Relaxed structures: TaWSe2Te2

In TaWSe2Te2, every Ta atom was replaced by V, Nb, Mo or Re. Each began in the structure of TaWSe2Te2, and the atoms and the lattice relaxed within its symmetry.

VWSe2Te2 (P-6m2), held on the lattice of TaWSe2Te2, spin-polarized, relaxed in rev-vdW-DF2 (VASP):
{"group": "P-6m2", "cell": {"a": 3.487, "c": 13.482}, "sites": [["Se", "2h", "1/3", "2/3", 0.3847], ["Te", "2i", "2/3", "1/3", 0.1371], ["V", "1f", "2/3", "1/3", 0.5], ["W", "1c", "1/3", "2/3", 0]]}
